InScGaAlO6 (R3)

This crystal was modelled from InGa2AlO6 (R3; itself made from Al2O3 by substitution) by replacing 50% of the Ga by Sc in an ordered pattern.

The geometry is from LDA (our DFT code, 420 eV cutoff) under symmetry constraints. Single-point runs followed with the hybrid PBE0 (VASP) and r2SCAN (GPAW). Values from the machine-learned potential MACE-MPA-0 follow a separate relaxation.

Computing times, on virtual CPUs of a shared Intel Xeon (Granite Rapids) server
Method | k-points | One run
LDA (our DFT code) | 6×6×6 | 48 s on 1 CPU
r2SCAN (GPAW) | 6×6×6 | not given
PBE0 (VASP) | 3×3×3 | not given
MACE-MPA-0 | n/a | under 1 s on 1 CPU
One run is the wall time to compute the 10-atom cell from scratch, at fixed geometry with those k-points, plus any analysis of its bands, orbitals and charges, which differs between methods.

Trigonal, R3 (No. 146, hexagonal axes), with a = 5.073 Å, c = 13.804 Å
O 9b (0.3446, 0.2906, 0.0864), 9b (0.3028, 0.0060, 0.2425)
Al 3a (0, 0, 0.1535)
Sc 3a (0, 0, 0.6424)
Ga 3a (0, 0, 0.8514)
In 3a (0, 0, 0.3658)

Sc has 6 O at 2.02 to 2.17 Å; Al has 6 O at 1.87 to 1.96 Å; In has 6 O at 2.08 to 2.28 Å.

Band gap (eV): LDA gives 3.29, PBE0 gives 5.79, r2SCAN gives 4.06
Formation energy (eV/atom): LDA gives −2.804, MACE-MPA-0 gives −2.597
Volume per atom (Å³): LDA gives 10.25, MACE-MPA-0 gives 10.88
Bulk modulus (GPa): LDA gives 214, MACE-MPA-0 gives 183
Harmonic-mean electron mass (m_e): LDA gives 0.359
Shear modulus (GPa): LDA gives 95, MACE-MPA-0 gives 83
Debye temperature from elasticity (K): LDA gives 626, MACE-MPA-0 gives 590

In LDA the gap is direct; the valence edge is mainly O p; the conduction edge is mainly In s and O s.

At 0 K, LDA finds no imaginary vibration at the zone centre.